Crystal record: GdAgAl4Ge2 (R-3m)

GdAgAl4Ge2 was modelled from GdAuAl4Ge2 (R-3m) by replacing Au by Ag.

Structure relaxed by PBEsol in a DFT program. Relaxed separately: the hybrid HSE06 and the machine-learned potential SevenNet-l3i5.

Computing times, on virtual CPUs of a shared AMD EPYC server
Method | k-points | One run
PBEsol | 11×11×11 | 3 min on 1 CPU
r2SCAN | 11×11×11 | 95 s on 2 CPUs
HSE06 | 9×9×9 | 2.8 min on 16 CPUs
SevenNet-l3i5 | n/a | under 1 s on 1 CPU
One run is the wall time to compute the 8-atom cell from scratch, at fixed geometry with those k-points, plus any analysis of its bands, orbitals and charges, which differs between methods.

PBEsol: Without U the 4f levels lie too near the Fermi level. HSE06: An open 4f shell can settle in one of several states, which need not be the lowest. HSE06 tends to make a metal's bands too wide and its moments too large, so a GGA is often nearer to measurement. The density of states is a broadened average over interpolated bands, and can be 20% or more from the value at the Fermi level itself. Bulk GdAgAl4Ge2 was computed with parallel spins. At its relaxed geometry under PBEsol, the lower of two antiparallel starts ends within 15 meV per magnetic atom, so the true order is left open.

data_GdAgAl4Ge2
_symmetry_space_group_name_H-M 'R-3m'
_symmetry_Int_Tables_number 166
_cell_length_a 4.206
_cell_length_b 4.206
_cell_length_c 30.856
_cell_angle_alpha 90
_cell_angle_beta 90
_cell_angle_gamma 120
loop_
_atom_site_label
_atom_site_fract_x
_atom_site_fract_y
_atom_site_fract_z
Al1 0 0 0.1932
Al2 0 0 0.4157
Ge1 0 0 0.2784
Gd1 0 0 0
Ag1 0 0 0.5

At 0 K, SevenNet-l3i5 finds no imaginary vibration in a supercell of 32 atoms.

Property | Method and value
Formation energy (eV/atom) | PBEsol gives −0.312, HSE06 gives −0.298, SevenNet-l3i5 gives −0.307
Spin moment per atom (μB) | PBEsol gives 0.88, HSE06 gives 0.89
Volume per atom (Å³) | PBEsol gives 19.70, HSE06 gives 20.07, SevenNet-l3i5 gives 20.36
Bulk modulus (GPa) | SevenNet-l3i5 gives 83
Density of states at E_F (states/eV per atom) | PBEsol gives 0.33, HSE06 gives 0.17

It has no band gap in PBEsol. It has none in HSE06 either.